Relaxed structures: CdZn2In2O6

In CdZn2In2O6, one Zn atom in 8 (site 1 of 2) was replaced by Mg, Al or Au. All runs used one cell of 44 atoms, in which the atoms and the lattice relaxed.

Mg substituting for Zn (site 1 of 2) in CdZn2In2O6 (R3m), 1 in 8, relaxed in PBE:
{"group": "R3m", "cell": {"a": 6.986, "c": 43.615}, "sites": [["Cd", "3a", 0, 0, 0.1285], ["Cd", "9b", 0.0008, 0.5004, 0.1306], ["In", "3a", 0, 0, 0.8668], ["In", "3a", 0, 0, 0.9977], ["In", "9b", 0.0007, 0.5003, 0.8667], ["In", "9b", 0.0014, 0.5007, 0.9973], ["Mg", "3a", 0, 0, 0.2606], ["O", "3a", 0, 0, 0.0783], ["O", "3a", 0, 0, 0.2076], ["O", "3a", 0, 0, 0.3068], ["O", "3a", 0, 0, 0.688], ["O", "3a", 0, 0, 0.8164], ["O", "3a", 0, 0, 0.9172], ["O", "9b", 0.0003, 0.5001, 0.2], ["O", "9b", 0.0006, 0.5003, 0.0796], ["O", "9b", 0.0062, 0.5031, 0.8168], ["O", "9b", 0.1671, 0.3342, 0.6413], ["O", "9b", 0.1674, 0.3347, 0.0213], ["O", "9b", 0.1691, 0.3382, 0.2509], ["Zn", "3a", 0, 0, 0.7329], ["Zn", "9b", 0.0033, 0.5016, 0.2625], ["Zn", "9b", 0.1678, 0.3356, 0.0662]]}

Al substituting for Zn (site 1 of 2) in CdZn2In2O6 (R3m), 1 in 8, relaxed in PBE:
{"group": "R3m", "cell": {"a": 6.963, "c": 43.647}, "sites": [["Al", "3a", 0, 0, 0.7366], ["Cd", "3a", 0, 0, 0.8697], ["Cd", "9b", 0.0042, 0.5021, 0.8715], ["In", "3a", 0, 0, 0.0038], ["In", "3a", 0, 0, 0.1322], ["In", "9b", 0.0008, 0.5004, 0.1342], ["In", "9b", 0.0021, 0.501, 0.0031], ["O", "3a", 0, 0, 0.0812], ["O", "3a", 0, 0, 0.181], ["O", "3a", 0, 0, 0.3127], ["O", "3a", 0, 0, 0.695], ["O", "3a", 0, 0, 0.8016], ["O", "3a", 0, 0, 0.9211], ["O", "9b", 0.0001, 0.5, 0.9219], ["O", "9b", 0.002, 0.501, 0.3133], ["O", "9b", 0.0077, 0.5038, 0.1834], ["O", "9b", 0.1682, 0.3365, 0.0266], ["O", "9b", 0.1692, 0.3384, 0.1243], ["O", "9b", 0.1865, 0.373, 0.4145], ["Zn", "3a", 0, 0, 0.2677], ["Zn", "9b", 0.0055, 0.5027, 0.7385], ["Zn", "9b", 0.1673, 0.3346, 0.6012]]}

Au substituting for Zn (site 1 of 2) in CdZn2In2O6 (R3m), 1 in 8, spin-polarized, relaxed in PBE:
{"group": "R3m", "cell": {"a": 7.036, "c": 43.559}, "sites": [["Au", "3a", 0, 0, 0.2606], ["Cd", "3a", 0, 0, 0.1274], ["Cd", "9b", 0.0023, 0.5012, 0.1313], ["In", "3a", 0, 0, 0.8661], ["In", "3a", 0, 0, 0.9985], ["In", "9b", 0.168, 0.336, 0.1997], ["In", "9b", 0.1682, 0.3364, 0.3318], ["O", "3a", 0, 0, 0.0772], ["O", "3a", 0, 0, 0.2106], ["O", "3a", 0, 0, 0.3079], ["O", "3a", 0, 0, 0.6889], ["O", "3a", 0, 0, 0.815], ["O", "3a", 0, 0, 0.917], ["O", "9b", 0.0015, 0.5008, 0.0798], ["O", "9b", 0.0123, 0.5061, 0.8166], ["O", "9b", 0.1673, 0.3346, 0.6422], ["O", "9b", 0.1678, 0.3356, 0.5301], ["O", "9b", 0.1689, 0.3379, 0.0214], ["O", "9b", 0.1881, 0.3762, 0.2494], ["Zn", "3a", 0, 0, 0.7344], ["Zn", "9b", 0.1673, 0.3346, 0.5966], ["Zn", "9b", 0.1689, 0.3378, 0.0667]]}
